Relaxed structures: Y2BiO2

The amount of Cd in Y2BiO2 was varied, by putting it in place of one Y atom in cells of 25 and 10 atoms. In each cell the atoms and the lattice relaxed.

Y2BiO2 (I4/mmm), relaxed in WC (Quantum ESPRESSO):
{"group": "I4/mmm", "cell": {"a": 3.84, "c": 13.351}, "sites": [["Bi", "2a", 0, 0, 0], ["O", "4d", 0, 0.5, 0.25], ["Y", "4e", 0, 0, 0.3322]]}

Y2BiO2 (I4/mmm), relaxed in BEEF-vdW (VASP):
{"group": "I4/mmm", "cell": {"a": 3.907, "c": 13.605}, "sites": [["Bi", "2a", 0, 0, 0], ["O", "4d", 0, 0.5, 0.25], ["Y", "4e", 0, 0, 0.3309]]}

Y2BiO2 (I4/mmm), relaxed in HSEsol (our DFT code):
{"group": "I4/mmm", "cell": {"a": 3.827, "c": 13.356}, "sites": [["Bi", "2a", 0, 0, 0], ["O", "4d", 0, 0.5, 0.25], ["Y", "4e", 0, 0, 0.3315]]}

Cd substituting for Y in Y2BiO2 (I4/mmm), 10% Cd, relaxed in r2SCAN (our DFT code):
{"group": "I4", "cell": {"a": 8.626, "c": 13.759}, "sites": [["Bi", "2a", 0, 0, 0.3996], ["Bi", "8c", 0.097, 0.2988, 0.9018], ["Cd", "2a", 0, 0, 0.059], ["O", "4b", 0, 0.5, 0.1489], ["O", "8c", 0.0975, 0.7995, 0.6495], ["O", "8c", 0.1028, 0.7958, 0.1533], ["Y", "2a", 0, 0, 0.7285], ["Y", "8c", 0.0988, 0.2977, 0.2282], ["Y", "8c", 0.1038, 0.301, 0.571]]}

Cd substituting for Y in Y2BiO2 (I4/mmm), 10% Cd, relaxed in PBEsol (our DFT code):
{"group": "I4", "cell": {"a": 8.553, "c": 13.613}, "sites": [["Bi", "2a", 0, 0, 0.3998], ["Bi", "8c", 0.0972, 0.2982, 0.902], ["Cd", "2a", 0, 0, 0.0553], ["O", "4b", 0, 0.5, 0.1491], ["O", "8c", 0.0974, 0.7994, 0.6496], ["O", "8c", 0.1026, 0.7961, 0.1533], ["Y", "2a", 0, 0, 0.7291], ["Y", "8c", 0.0989, 0.2977, 0.229], ["Y", "8c", 0.104, 0.301, 0.5706]]}

Cd substituting for Y in Y2BiO2 (I4/mmm), 10% Cd, relaxed in BEEF-vdW (VASP):
{"group": "I4", "cell": {"a": 8.731, "c": 13.922}, "sites": [["Bi", "2a", 0, 0, 0.4], ["Bi", "8c", 0.0971, 0.302, 0.9021], ["Cd", "2a", 0, 0, 0.0505], ["O", "4b", 0, 0.5, 0.1489], ["O", "8c", 0.097, 0.7996, 0.6501], ["O", "8c", 0.1038, 0.7945, 0.1541], ["Y", "2a", 0, 0, 0.728], ["Y", "8c", 0.0982, 0.2968, 0.227], ["Y", "8c", 0.1035, 0.3007, 0.5725]]}

Cd substituting for Y in Y2BiO2 (I4/mmm), 10% Cd, relaxed in r2SCAN+SOC (our DFT code):
{"group": "I4", "cell": {"a": 8.657, "c": 13.605}, "sites": [["Bi", "2a", 0, 0, 0.3998], ["Bi", "8c", 0.0968, 0.2988, 0.9017], ["Cd", "2a", 0, 0, 0.0587], ["O", "4b", 0, 0.5, 0.1489], ["O", "8c", 0.0975, 0.7996, 0.6495], ["O", "8c", 0.1029, 0.7956, 0.1533], ["Y", "2a", 0, 0, 0.729], ["Y", "8c", 0.0988, 0.2976, 0.2286], ["Y", "8c", 0.1035, 0.3009, 0.5705]]}

Cd substituting for Y in Y2BiO2 (I4/mmm), 10% Cd, relaxed in HSE06 (our DFT code):
{"group": "I4", "cell": {"a": 8.611, "c": 13.78}, "sites": [["Bi", "2a", 0, 0, 0.3998], ["Bi", "8c", 0.0969, 0.2986, 0.9019], ["Cd", "2a", 0, 0, 0.0586], ["O", "4b", 0, 0.5, 0.1489], ["O", "8c", 0.0975, 0.7995, 0.6495], ["O", "8c", 0.103, 0.7954, 0.1534], ["Y", "2a", 0, 0, 0.7278], ["Y", "8c", 0.0988, 0.2975, 0.2275], ["Y", "8c", 0.1036, 0.3009, 0.5718]]}

Cd substituting for Y in Y2BiO2 (I4/mmm), 10% Cd, relaxed in HSEsol (our DFT code):
{"group": "I4", "cell": {"a": 8.533, "c": 13.614}, "sites": [["Bi", "2a", 0, 0, 0.3997], ["Bi", "8c", 0.0969, 0.2972, 0.9019], ["Cd", "2a", 0, 0, 0.0595], ["O", "4b", 0, 0.5, 0.149], ["O", "8c", 0.0976, 0.7994, 0.6493], ["O", "8c", 0.1027, 0.7959, 0.1532], ["Y", "2a", 0, 0, 0.7284], ["Y", "8c", 0.099, 0.2978, 0.2284], ["Y", "8c", 0.1037, 0.301, 0.5708]]}

Cd substituting for Y in Y2BiO2 (I4/mmm), 10% Cd, relaxed in LDA (CP2K):
{"group": "I4", "cell": {"a": 8.473, "c": 13.418}, "sites": [["Bi", "2a", 0, 0, 0.3999], ["Bi", "8c", 0.0971, 0.2987, 0.9019], ["Cd", "2a", 0, 0, 0.053], ["O", "4b", 0, 0.5, 0.1491], ["O", "8c", 0.0974, 0.7994, 0.6496], ["O", "8c", 0.1028, 0.7957, 0.1536], ["Y", "2a", 0, 0, 0.73], ["Y", "8c", 0.099, 0.2977, 0.2298], ["Y", "8c", 0.1039, 0.301, 0.5698]]}

Cd substituting for Y in Y2BiO2 (I4/mmm), 25% Cd, relaxed in r2SCAN (our DFT code) (doubtful):
10
Lattice="-3.8477 3.8477 0 3.8526 3.8526 0 1.9239 -1.9239 -7.0693" pbc="T T T"
Y 0 0 -4.583
Y 0.002 3.85 -4.569
O -0.026 1.923 -3.557
O -1.924 3.821 -3.557
O 1.929 3.879 -3.557
O 0.031 5.777 -3.557
Y -1.924 1.924 -2.483
Cd 1.926 1.926 -2.322
Bi 0 0 -0.042
Bi 0.002 3.85 -0.048

Cd substituting for Y in Y2BiO2 (I4/mmm), 25% Cd, relaxed in PBEsol (our DFT code):
10
Lattice="-3.8106 3.8106 0 3.8206 3.8206 0 1.9053 -1.9053 -6.9813" pbc="T T T"
Y 0 0 -4.543
Y 0.005 3.816 -4.526
O -0.022 1.906 -3.515
O -1.905 3.789 -3.515
O 1.915 3.842 -3.515
O 0.032 5.726 -3.515
Y -1.905 1.905 -2.448
Cd 1.91 1.91 -2.242
Bi 0.005 3.816 -0.057
Bi 0 0 -0.048

Cd substituting for Y in Y2BiO2 (I4/mmm), 25% Cd, relaxed in WC (Quantum ESPRESSO):
10
Lattice="-3.8141 3.8141 0 3.8256 3.8256 0 1.907 -1.907 -6.9685" pbc="T T T"
Y 0 0 -4.539
Y 0.006 3.82 -4.522
O -0.021 1.908 -3.511
O -1.907 3.793 -3.511
O 1.918 3.847 -3.511
O 0.033 5.732 -3.511
Y -1.907 1.907 -2.442
Cd 1.913 1.913 -2.218
Bi 0 0 -0.051
Bi 0.006 3.82 -0.059

Cd substituting for Y in Y2BiO2 (I4/mmm), 25% Cd, relaxed in BEEF-vdW (VASP):
10
Lattice="-3.9012 3.9012 0 3.9123 3.9123 0 1.9506 -1.9506 -7.1642" pbc="T T T"
Y 0 0 -4.625
Y 0.006 3.907 -4.608
O -0.033 1.951 -3.621
O -1.95 3.868 -3.621
O 1.961 3.945 -3.621
O 0.044 5.862 -3.621
Y -1.951 1.951 -2.553
Cd 1.956 1.956 -2.281
Bi 0 0 -0.05
Bi 0.006 3.907 -0.055

Cd substituting for Y in Y2BiO2 (I4/mmm), 25% Cd, relaxed in r2SCAN+SOC (our DFT code):
10
Lattice="-3.8729 3.8729 0 3.8775 3.8775 0 1.9364 -1.9364 -6.9383" pbc="T T T"
Y 0 0 -4.506
Y 0.002 3.875 -4.492
O -0.029 1.936 -3.493
O -1.937 3.843 -3.493
O 1.941 3.907 -3.493
O 0.034 5.814 -3.493
Y -1.936 1.936 -2.425
Cd 1.939 1.939 -2.273
Bi 0 0 -0.041
Bi 0.002 3.875 -0.045

Cd substituting for Y in Y2BiO2 (I4/mmm), 25% Cd, relaxed in HSE06 (our DFT code):
10
Lattice="-3.8439 3.8439 0 3.8434 3.8434 0 1.922 -1.922 -7.1019" pbc="T T T"
Y 0 0 -4.589
Y 0 3.844 -4.577
O -0.03 1.921 -3.575
O -1.923 3.814 -3.575
O 1.923 3.873 -3.575
O 0.029 5.767 -3.575
Y -1.922 1.922 -2.509
Cd 1.922 1.922 -2.343
Bi 0 0 -0.041
Bi 0 3.844 -0.047

Cd substituting for Y in Y2BiO2 (I4/mmm), 25% Cd, relaxed in HSEsol (our DFT code):
10
Lattice="-3.8061 3.8061 0 3.8051 3.8051 0 1.9031 -1.9031 -7.0059" pbc="T T T"
Y 0 0 -4.543
Y -0.001 3.806 -4.531
O -0.026 1.901 -3.523
O -1.905 3.78 -3.523
O 1.904 3.831 -3.523
O 0.025 5.71 -3.523
Y -1.903 1.903 -2.459
Cd 1.903 1.903 -2.306
Bi 0 0 -0.042
Bi -0.001 3.806 -0.05

Cd substituting for Y in Y2BiO2 (I4/mmm), 25% Cd, relaxed in LDA (CP2K):
10
Lattice="-3.7771 3.7771 0 3.7896 3.7896 0 1.8885 -1.8885 -6.8741" pbc="T T T"
Y 0 0 -4.487
Y 0.006 3.783 -4.469
O -0.024 1.889 -3.466
O -1.888 3.754 -3.466
O 1.9 3.813 -3.466
O 0.036 5.677 -3.466
Y -1.889 1.889 -2.402
Cd 1.895 1.895 -2.174
Bi 0.006 3.783 -0.054
Bi 0 0 -0.046
